Y2Zr3Zn2 (R3m)

Y2Zr3Zn2 was modelled from La2Zr3Zn2 (R3m) by replacing La by Y.

How was it computed?
r2SCAN: meta-GGA DFT (our DFT code), gave the structure
HSE06: hybrid DFT (our DFT code), relaxed for itself
PBEsol: plane-wave DFT (our DFT code), relaxed for itself
PET-MAD-S 1.6: machine-learned potential, relaxed for itself

Computing times, on virtual CPUs of a shared AMD EPYC server
Method | k-points | One run
r2SCAN (our DFT code) | 9×9×9 | 1.7 min on 1 CPU
r2SCAN (VASP) | 9×9×9 | not given
PBEsol (our DFT code) | 9×9×9 | 64 s on 1 CPU
MS0 (VASP) | 9×9×9 | not given
r2SCAN+SOC (our DFT code) | 9×9×9 | 3.9 min on 2 CPUs
HSE06 (our DFT code) | 7×7×7 | 94 s on 8 CPUs
HISS (our DFT code) | 7×7×7 | 84 s on 8 CPUs
PET-MAD-S 1.6 | n/a | under 1 s on 1 CPU
One run is the wall time to compute the 7-atom cell from scratch, at fixed geometry with those k-points, plus any analysis of its bands, orbitals and charges, which differs between methods.

HSE06 tends to make a metal's bands too wide and its moments too large, so a GGA is often nearer to measurement. The density of states is a broadened average over interpolated bands, and can be 20% or more from the value at the Fermi level itself. A review of the runs doubts the density of states, as the average over energy may be far from the value at the Fermi level itself, and can even change the other way.

What does the calculation predict?
Property | r2SCAN | HSE06 | PBEsol | PET-MAD-S 1.6
Formation energy (eV/atom) | −0.185 | −0.172 | −0.166 | −0.189
Volume per atom (Å³) | 22.87 | 23.04 | 22.02 | 22.87
Bulk modulus (GPa) | n/a | n/a | 79 | 68
Density of states at E_F (states/eV per atom) | 0.49 | 0.34 | 0.58 | n/a
Shear modulus (GPa) | n/a | n/a | 38 | 31
Debye temperature from elasticity (K) | n/a | n/a | 291 | 266
Highest phonon at Γ (cm⁻¹) | n/a | n/a | 202 | 205

It has no band gap in r2SCAN, and the states at the Fermi level are mainly Zr d and Y d. It has none in HSE06 or HISS either.

What is known of its stability?
At 0 K, PBEsol finds no imaginary vibration in a supercell of 56 atoms.

Where are the atoms?
data_Y2Zr3Zn2
_symmetry_space_group_name_H-M 'R3m'
_symmetry_Int_Tables_number 160
_cell_length_a 4.982
_cell_length_b 4.982
_cell_length_c 22.348
_cell_angle_alpha 90
_cell_angle_beta 90
_cell_angle_gamma 120
loop_
_atom_site_label
_atom_site_fract_x
_atom_site_fract_y
_atom_site_fract_z
Zn1 0 0 0.6971
Zn2 0 0 0.2857
Zr1 0 0 0.8212
Zr2 0 0 0.4173
Zr3 0 0 0.1517
Y1 0 0 0.9964
Y2 0 0 0.5641